GdFe4Ga2 (Pnnm)

The starting structure is that of LuFe4Ge2 (Pnnm), with Lu replaced by Gd, and Ge replaced by Ga.

Method
VASP relaxed the atoms and the lattice in PBE+U, with PBE PAW potentials (Fe_pv, Ga_d, Gd), a 520 eV cutoff, Gaussian smearing of 0.1 eV, U = 6 eV on Gd f and 4×4×7 k-points along the computed cell's own vectors. The spins are collinear and spin–orbit coupling is left out, so no moment has an orbital part. An atom's moment is the part within a sphere round it, so the atoms' moments needn't add up to the cell's. In a test, such moments on V to Ni lay typically 0.2 to 0.4 μB from measured ordered moments. In a test, a search of spin orders like the one below ended with antiparallel spins for three in four known antiferromagnets, and with parallel ones for seven in eight ferromagnets.

Computing times, on virtual CPUs of a shared server
Method | k-points | Work | Runs | Total CPU time
PBE+U (VASP) | 4×4×7 | 1 cell of 14 atoms, relaxed | 6 | 17 h
A total includes any relaxation, mostly from another method's geometry, and further runs for band edges, spin states, other properties or references, whose cells and meshes can differ.

The PBE+U formation energy is against the pure elements, each relaxed by the same method, and has no fitted corrections. In a test on known compounds, such values lay typically 0.05 eV per atom from measured enthalpies, and over 0.18 in one case of ten. It doesn't show whether the crystal is stable against other compounds.

Structure
The crystal is orthorhombic (Pnnm). Its 14-atom cell in JSON:
{"lattice_angstrom": [[6.6662, 0.0, 0.0], [0.0, 7.7951, 0.0], [0.0, 0.0, 4.0854]], "species": ["Fe", "Fe", "Fe", "Fe", "Fe", "Fe", "Fe", "Fe", "Ga", "Ga", "Ga", "Ga", "Gd", "Gd"], "fractional": [[0.8621, 0.3805, 0.5], [0.1379, 0.6195, 0.5], [0.6379, 0.8805, 0.0], [0.3621, 0.1195, 0.0], [0.5615, 0.1425, 0.5], [0.4385, 0.8575, 0.5], [0.9385, 0.6425, 0.0], [0.0615, 0.3575, 0.0], [0.2528, 0.3102, 0.5], [0.7472, 0.6898, 0.5], [0.2472, 0.8102, 0.0], [0.7528, 0.1898, 0.0], [0.5, 0.5, 0.0], [0.0, 0.0, 0.5]]}

Spin moments in μB, in the same order of atoms:
PBE+U: 2.23 2.23 2.23 2.23 2.03 2.03 2.03 2.03 −0.13 −0.13 −0.13 −0.13 −7.06 −7.06

Results
Property | Method and value
Net spin moment of the 14-atom cell | PBE+U gives 0.86 μB
Formation energy | PBE+U gives −0.199 eV/atom
Volume | PBE+U gives 15.16 Å³ per atom

In PBE+U the state given has antiparallel spins that don't cancel, and no gap or one of under 0.1 eV. Its spins started with sizes of 3 μB on Fe and 7 μB on Gd. The crystal was first relaxed from a start with the spin of Gd opposed to those of the 3d metals, and two other patterns of signs were then tried at that geometry. The first state is the one given. The nearest other had parallel spins, with a net moment of 29.41 μB for this cell, and lay 42 meV per atom of Fe or Gd above it. An order that wasn't tried may lie lower. The relaxation kept the symmetry of the atoms and their starting spins. Any distortions of under 0.02 Å were then averaged out.